Relaxed structures: KRbH2

The amount of O in KRbH2 was varied, by putting it in place of one H atom in cells of 40, 16 and 8 atoms. In each cell the atoms and the lattice relaxed.

KRbH2 (P4/mmm), relaxed in PBEsol (GPAW):
{"group": "P4/mmm", "cell": {"a": 3.432, "c": 6.872}, "sites": [["H", "2h", 0.5, 0.5, 0.258], ["K", "1b", 0, 0, 0.5], ["Rb", "1a", 0, 0, 0]]}

O substituting for H in KRbH2 (P4/mmm), 5% O, spin-polarized, relaxed in PBEsol (GPAW):
{"group": "I4", "cell": {"a": 10.82, "c": 13.692}, "sites": [["H", "2a", 0, 0, 0.3349], ["H", "2a", 0, 0, 0.5712], ["H", "2a", 0, 0, 0.8232], ["H", "8c", 0.0979, 0.7013, 0.328], ["H", "8c", 0.0983, 0.7017, 0.8307], ["H", "8c", 0.1018, 0.6994, 0.5708], ["H", "8c", 0.1032, 0.6913, 0.0704], ["K", "4b", 0, 0.5, 0.4504], ["K", "8c", 0.0933, 0.1897, 0.9559], ["K", "8c", 0.1043, 0.1998, 0.4482], ["O", "2a", 0, 0, 0.0702], ["Rb", "4b", 0, 0.5, 0.2011], ["Rb", "8c", 0.0958, 0.1931, 0.194], ["Rb", "8c", 0.1028, 0.2002, 0.7014]]}

O substituting for H in KRbH2 (P4/mmm), 12.5% O, spin-polarized, relaxed in PBEsol (GPAW):
{"group": "I4mm", "cell": {"a": 6.805, "c": 13.604}, "sites": [["H", "2a", 0, 0, 0.1126], ["H", "2a", 0, 0, 0.6274], ["H", "2a", 0, 0, 0.8785], ["H", "4b", 0, 0.5, 0.1204], ["H", "4b", 0, 0.5, 0.3806], ["K", "8c", 0.2406, 0.2406, 0.4963], ["O", "2a", 0, 0, 0.3792], ["Rb", "8c", 0.2434, 0.2434, 0.2538]]}

O substituting for H in KRbH2 (P4/mmm), 25% O, spin-polarized, relaxed in PBEsol (GPAW):
8
Lattice="-3.3604 3.3604 0 -3.3604 -3.3604 0 3.3604 0 6.8123" pbc="T T T"
Rb -3.36 0 0.078
Rb 0 0 0.078
O -1.68 -1.68 1.737
H -1.68 1.68 1.817
K -3.36 0 3.338
K 0 0 3.338
H -1.68 1.68 4.918
H -1.68 -1.68 5.134
